Relaxed structures: Sr2Mn4Si3Ge

In Sr2Mn4Si3Ge, every Ge atom was replaced by Ga, Sn or Pb. Each began in the structure of Sr2Mn4Si3Ge, and the atoms and the lattice relaxed within its symmetry.

Sr2Mn4PbSi3 (Amm2), held on the lattice of Sr2Mn4Si3Ge, spin-polarized, relaxed in PBEsol:
{"group": "Amm2", "cell": {"a": 5.642, "b": 5.639, "c": 10.835}, "sites": [["Mn", "8f", 0.2812, 0.2289, 0.7432], ["Pb", "2a", 0, 0, 0.368], ["Si", "2a", 0, 0, 0.6429], ["Si", "2b", 0.5, 0, 0.1234], ["Si", "2b", 0.5, 0, 0.8842], ["Sr", "2a", 0, 0, 0.0089], ["Sr", "2b", 0.5, 0, 0.4996]]}
